Relaxed structures: PdAuSn2

A uniaxial stress strained PdAuSn2 along [0001]. Positive strain is tensile. The atoms and the rest of the lattice relaxed, so that the only stress is the imposed one.

PdAuSn2 (P-3m1), -1.5% uniaxial strain along [0001], relaxed in PBE (Quantum ESPRESSO):
{"group": "P-3m1", "cell": {"a": 4.262, "c": 5.593}, "sites": [["Au", "1b", 0, 0, 0.5], ["Pd", "1a", 0, 0, 0], ["Sn", "2d", "1/3", "2/3", 0.2337]]}

PdAuSn2 (P-3m1), -0.75% uniaxial strain along [0001], relaxed in PBE (Quantum ESPRESSO):
{"group": "P-3m1", "cell": {"a": 4.25, "c": 5.636}, "sites": [["Au", "1b", 0, 0, 0.5], ["Pd", "1a", 0, 0, 0], ["Sn", "2d", "1/3", "2/3", 0.2341]]}

PdAuSn2 (P-3m1), +0.75% uniaxial strain along [0001], relaxed in PBE (Quantum ESPRESSO):
{"group": "P-3m1", "cell": {"a": 4.229, "c": 5.721}, "sites": [["Au", "1b", 0, 0, 0.5], ["Pd", "1a", 0, 0, 0], ["Sn", "2d", "1/3", "2/3", 0.2347]]}

PdAuSn2 (P-3m1), +1.5% uniaxial strain along [0001], relaxed in PBE (Quantum ESPRESSO):
{"group": "P-3m1", "cell": {"a": 4.218, "c": 5.764}, "sites": [["Au", "1b", 0, 0, 0.5], ["Pd", "1a", 0, 0, 0], ["Sn", "2d", "1/3", "2/3", 0.235]]}

PdAuSn2 (P-3m1), +1.5% uniaxial strain along [0001], other dimensions held, relaxed in PBE (Quantum ESPRESSO):
{"group": "P-3m1", "cell": {"a": 4.239, "c": 5.764}, "sites": [["Au", "1b", 0, 0, 0.5], ["Pd", "1a", 0, 0, 0], ["Sn", "2d", "1/3", "2/3", 0.2346]]}
